Relaxed structures: Na2HPO4

In Na2HPO4, one O atom in 16 (site 4 of 4) was replaced by N, F or Cl. All runs used one cell of 32 atoms, in which the atoms and the lattice relaxed.

Na2HPO4 (P21), relaxed in r2SCAN (VASP):
{"group": "P2_1", "cell": {"a": 5.375, "b": 6.812, "c": 5.43, "beta": 116.08}, "sites": [["H", "2a", 0.035, 0.0186, 0.5336], ["Na", "2a", 0.0021, 0.4993, 0.9924], ["Na", "2a", 0.3873, 0.7495, 0.78], ["O", "2a", 0.2128, 0.0686, 0.6974], ["O", "2a", 0.213, 0.4377, 0.6998], ["O", "2a", 0.2384, 0.2537, 0.3089], ["O", "2a", 0.3521, 0.7505, 0.2104], ["P", "2a", 0.3381, 0.2607, 0.6171]]}

Na2HPO4 (P21), relaxed in PBEsol (Quantum ESPRESSO):
{"group": "P2_1", "cell": {"a": 5.456, "b": 6.839, "c": 5.505, "beta": 116.51}, "sites": [["H", "2a", 0.0188, 0.012, 0.5173], ["Na", "2a", 0.0014, 0.502, 0.996], ["Na", "2a", 0.3892, 0.7515, 0.7762], ["O", "2a", 0.2022, 0.439, 0.692], ["O", "2a", 0.2044, 0.0689, 0.6927], ["O", "2a", 0.2402, 0.2539, 0.3108], ["O", "2a", 0.3606, 0.7532, 0.2021], ["P", "2a", 0.3317, 0.2582, 0.617]]}

N substituting for O (site 4 of 4) in Na2HPO4 (P21), 1 in 16, spin-polarized, relaxed in r2SCAN (VASP):
32
Lattice="3.0544 0.0033 4.9324 -0.0211 6.8005 0.0175 -7.7874 0.0377 4.8276" pbc="T T T"
N 0.399 1.685 1.739
Na -2.082 1.754 1.867
Na -0.279 5.098 3.005
O -2.706 5.127 3.142
P -4.92 1.645 3.179
P 0.533 1.652 3.335
O -3.477 1.703 3.646
O -5.644 0.427 3.781
O -0.245 0.422 3.832
O -5.649 2.951 3.805
O 1.941 1.707 3.9
O -0.219 2.955 3.936
H -5.197 3.265 4.671
H 0.255 3.321 4.785
Na -7.734 6.825 4.811
Na -2.339 0.026 4.85
Na -2.443 3.408 4.904
Na 2.996 3.438 4.927
H -5 6.689 5.019
H 0.443 6.681 5.117
O -4.522 3.83 5.919
O -4.533 6.348 5.877
O 0.924 3.878 5.971
O -6.704 5.088 6.018
O 0.885 6.385 5.983
O -1.276 5.103 6.073
P -5.264 5.047 6.499
O -2.1 1.731 6.62
P 0.154 5.064 6.578
Na -4.567 1.697 6.794
Na -2.647 5.116 7.875
O -5.067 5.144 7.998

N substituting for O (site 4 of 4) in Na2HPO4 (P21), 1 in 16, spin-polarized, relaxed in PBEsol (Quantum ESPRESSO):
32
Lattice="3.074 0.0048 4.9777 -0.018 6.8321 0.0178 -7.9118 0.0338 4.9182" pbc="T T T"
N 0.331 1.664 1.8
Na -2.131 1.756 1.919
Na -0.259 5.118 3.024
O -2.682 5.128 3.153
P -5.016 1.666 3.27
P 0.514 1.674 3.401
O -3.547 1.711 3.695
O -5.716 0.418 3.906
O -0.245 0.419 3.937
O 1.951 1.718 3.932
O -5.736 2.962 3.915
O -0.231 2.971 4.011
H -5.241 3.318 4.817
Na -2.408 0.023 4.931
H 0.283 3.378 4.903
Na -7.86 6.858 4.912
Na -2.48 3.415 4.974
Na 3.041 3.44 4.963
H -5.125 6.752 5.022
H 0.395 6.734 5.124
O -4.617 6.365 5.924
O -4.626 3.83 5.952
O 0.895 3.887 5.984
O 0.87 6.412 6.021
O -6.811 5.109 6.116
O -1.311 5.126 6.164
P -5.345 5.077 6.562
P 0.145 5.097 6.629
O -2.229 1.719 6.752
Na -4.71 1.683 6.885
Na -2.696 5.132 7.966
O -5.108 5.144 8.068

F substituting for O (site 4 of 4) in Na2HPO4 (P21), 1 in 16, relaxed in r2SCAN (VASP):
32
Lattice="3.0304 -0.0056 4.9407 -0.0005 6.8963 -0.0071 -7.9951 -0.0051 5" pbc="T T T"
F 0.236 1.675 1.792
Na -2.295 1.719 2.102
Na -0.149 5.138 2.944
O -2.623 5.139 3.217
P -5.079 1.63 3.344
P 0.436 1.69 3.446
O 1.931 1.707 3.657
O -0.311 2.96 3.846
O -5.871 0.435 3.913
O -0.279 0.408 3.864
O -3.662 1.659 3.899
O -5.81 2.963 3.919
H -5.331 3.308 4.765
Na -2.483 3.413 5.015
Na -2.422 6.883 4.993
H -5.159 6.754 5.123
H 0.334 3.557 5.174
H 0.368 6.73 5.183
O -4.637 3.879 5.986
O 0.792 3.878 6.029
O -6.853 5.112 6.01
O -4.687 6.401 5.966
O 0.806 6.417 6.051
O -1.385 5.154 6.265
P -5.427 5.078 6.544
P 0.055 5.146 6.704
Na -4.615 1.713 6.836
O -2.183 1.703 6.777
Na -2.859 5.165 7.987
O -5.287 5.162 8.054
Na -4.998 3.509 9.724
Na -4.961 6.8 9.736

F substituting for O (site 4 of 4) in Na2HPO4 (P21), 1 in 16, relaxed in PBEsol (Quantum ESPRESSO):
32
Lattice="3.0497 -0.0023 4.9996 -0.0003 6.9373 -0.0028 -8.0904 -0.0021 5.087" pbc="T T T"
F 0.172 1.701 1.876
Na -2.427 1.717 2.094
Na -0.178 5.175 2.979
O -2.652 5.172 3.222
P -5.142 1.661 3.453
P 0.439 1.706 3.521
O 1.95 1.715 3.698
O -5.906 0.427 4.044
O -0.274 0.414 3.975
O -3.701 1.687 3.981
O -5.884 2.975 4.037
O -0.291 2.989 3.971
H -5.368 3.37 4.93
Na -2.522 3.446 5.076
H -5.266 6.832 5.148
Na -2.48 6.916 5.068
H 0.318 3.56 5.196
H 0.338 6.789 5.201
O -4.738 3.894 6.021
O -4.752 6.438 6.03
O 0.793 3.899 6.082
O 0.802 6.454 6.093
O -6.947 5.159 6.15
O -1.405 5.18 6.318
P -5.488 5.129 6.629
P 0.053 5.176 6.749
Na -4.678 1.719 6.946
O -2.248 1.703 6.933
O -5.276 5.173 8.144
Na -2.837 5.186 8.108
Na -5.069 3.534 9.878
Na -5.033 6.826 9.871
